Orthorhombic BaCaPb4 from first principles

BaCaPb4 was built from BaSi2 (Pnma) by replacing Si by Pb, then replacing 50% of the Ba by Ca in an ordered pattern.

Method
The geometry is from r2SCAN (our DFT code, 500 eV cutoff) under symmetry constraints. Values from the hybrid HSE06 (our DFT code), PBEsol (our DFT code) and the machine-learned potential PET-MAD-S 1.6 follow a separate relaxation.

Computing times, on virtual CPUs of a shared AMD EPYC server
Method | k-points | One run
r2SCAN (our DFT code) | 3×4×3 | 2.5 min on 2 CPUs
PBEsol (our DFT code) | 3×4×3 | 68 s on 2 CPUs
MS-PBEl (VASP) | 3×4×3 | not given
r2SCAN+SOC (our DFT code) | 3×4×3 | 81 s on 12 CPUs
HSE06 (our DFT code) | 3×4×3 | 2.1 min on 16 CPUs
HISS (our DFT code) | 3×4×3 | 2.3 min on 12 CPUs
PET-MAD-S 1.6 | n/a | under 1 s on 1 CPU
One run is the wall time to compute the 24-atom cell from scratch, at fixed geometry with those k-points, plus any analysis of its bands, orbitals and charges, which differs between methods.

HSE06 tends to make a metal's bands too wide and its moments too large, so a GGA is often nearer to measurement. The density of states is a broadened average over interpolated bands, and can be 20% or more from the value at the Fermi level itself.

Structure
data_BaCaPb4
_symmetry_space_group_name_H-M 'Pnma'
_symmetry_Int_Tables_number 62
_cell_length_a 9.519
_cell_length_b 7.253
_cell_length_c 11.797
_cell_angle_alpha 90
_cell_angle_beta 90
_cell_angle_gamma 90
loop_
_atom_site_label
_atom_site_fract_x
_atom_site_fract_y
_atom_site_fract_z
Pb1 0.1188 0.25 0.5803
Pb2 0.0064 0.25 0.1671
Pb3 0.189 0.0228 0.3614
Ba1 0.0202 0.75 0.1402
Ca1 0.3416 0.25 0.0961

Properties
Formation energy (eV/atom): r2SCAN gives −0.510, HSE06 gives −0.434, PBEsol gives −0.420, PET-MAD-S 1.6 gives −0.515
Volume per atom (Å³): r2SCAN gives 33.93, HSE06 gives 33.98, PBEsol gives 32.37, PET-MAD-S 1.6 gives 33.78
Density of states within 0.4 eV of E_F (states/eV per atom): r2SCAN gives 0.46, HSE06 gives 0.41, PBEsol gives 0.52

It has no band gap in r2SCAN, and the states at the Fermi level are mainly Pb p. It has none in HSE06 or HISS either.

Stability
At 0 K, PET-MAD-S 1.6 finds almost no stiffness against one strain.